Relaxed structures: TiIr2Cu

One point defect at a time was put into TiIr2Cu: Ti vacancy; Ir vacancy. The perfect cell has 32 atoms. Its lattice was held, and the atoms relaxed.

TiIr2Cu (P4/mmm), relaxed in r2SCAN+SOC:
{"group": "P4/mmm", "cell": {"a": 3.902, "c": 3.598}, "sites": [["Cu", "1c", 0.5, 0.5, 0], ["Ir", "2e", 0, 0.5, 0.5], ["Ti", "1a", 0, 0, 0]]}

A neutral Ti vacancy in TiIr2Cu (P4/mmm), 32-atom cell, relaxed in r2SCAN:
{"group": "I4/mmm", "cell": {"a": 7.815, "c": 14.35}, "sites": [["Cu", "8f", 0.25, 0.25, 0.25], ["Cu", "8h", 0.2451, 0.2451, 0], ["Ir", "16n", 0, 0.2462, 0.1242], ["Ir", "16n", 0, 0.2495, 0.3767], ["Ti", "2b", 0, 0, 0.5], ["Ti", "4c", 0, 0.5, 0], ["Ti", "4d", 0, 0.5, 0.25], ["Ti", "4e", 0, 0, 0.2507]]}

A neutral Ti vacancy in TiIr2Cu (P4/mmm), 32-atom cell, relaxed in PBEsol:
{"group": "I4/mmm", "cell": {"a": 7.75, "c": 14.389}, "sites": [["Cu", "8f", 0.25, 0.25, 0.25], ["Cu", "8h", 0.246, 0.246, 0], ["Ir", "16n", 0, 0.2461, 0.1239], ["Ir", "16n", 0, 0.2497, 0.3764], ["Ti", "2b", 0, 0, 0.5], ["Ti", "4c", 0, 0.5, 0], ["Ti", "4d", 0, 0.5, 0.25], ["Ti", "4e", 0, 0, 0.2505]]}

A neutral Ti vacancy in TiIr2Cu (P4/mmm), 32-atom cell, relaxed in r2SCAN+SOC:
{"group": "I4/mmm", "cell": {"a": 7.804, "c": 14.393}, "sites": [["Cu", "8f", 0.25, 0.25, 0.25], ["Cu", "8h", 0.2451, 0.2451, 0], ["Ir", "16n", 0, 0.2462, 0.1242], ["Ir", "16n", 0, 0.2497, 0.3766], ["Ti", "2b", 0, 0, 0.5], ["Ti", "4c", 0, 0.5, 0], ["Ti", "4d", 0, 0.5, 0.25], ["Ti", "4e", 0, 0, 0.2508]]}

A neutral Ir vacancy in TiIr2Cu (P4/mmm), 32-atom cell, relaxed in r2SCAN:
{"group": "Immm", "cell": {"a": 7.815, "b": 7.815, "c": 14.35}, "sites": [["Cu", "8l", 0, 0.2489, 0.3749], ["Cu", "8l", 0, 0.2503, 0.1244], ["Ir", "2b", 0, 0.5, 0.5], ["Ir", "2c", 0, 0, 0.5], ["Ir", "2d", 0, 0.5, 0], ["Ir", "4i", 0, 0, 0.2457], ["Ir", "4j", 0, 0.5, 0.2549], ["Ir", "8k", 0.25, 0.25, 0.25], ["Ir", "8n", 0.2473, 0.2518, 0], ["Ti", "8m", 0.2456, 0, 0.1207], ["Ti", "8m", 0.2474, 0.5, 0.1271]]}

A neutral Ir vacancy in TiIr2Cu (P4/mmm), 32-atom cell, relaxed in PBEsol:
{"group": "Immm", "cell": {"a": 7.75, "b": 7.75, "c": 14.389}, "sites": [["Cu", "8l", 0, 0.2495, 0.3754], ["Cu", "8l", 0, 0.2509, 0.1251], ["Ir", "2a", 0, 0, 0], ["Ir", "2c", 0, 0, 0.5], ["Ir", "2d", 0, 0.5, 0], ["Ir", "4i", 0, 0, 0.2453], ["Ir", "4j", 0, 0.5, 0.2538], ["Ir", "8k", 0.25, 0.25, 0.25], ["Ir", "8n", 0.2473, 0.2484, 0.5], ["Ti", "8m", 0.245, 0.5, 0.3795], ["Ti", "8m", 0.2478, 0, 0.3731]]}

A neutral Ir vacancy in TiIr2Cu (P4/mmm), 32-atom cell, relaxed in r2SCAN+SOC:
{"group": "Immm", "cell": {"a": 7.804, "b": 7.804, "c": 14.393}, "sites": [["Cu", "8l", 0, 0.2489, 0.3749], ["Cu", "8l", 0, 0.2508, 0.1244], ["Ir", "2b", 0, 0.5, 0.5], ["Ir", "2c", 0, 0, 0.5], ["Ir", "2d", 0, 0.5, 0], ["Ir", "4i", 0, 0, 0.2456], ["Ir", "4j", 0, 0.5, 0.255], ["Ir", "8k", 0.25, 0.25, 0.25], ["Ir", "8n", 0.2474, 0.2522, 0], ["Ti", "8m", 0.2451, 0, 0.1204], ["Ti", "8m", 0.2477, 0.5, 0.1273]]}
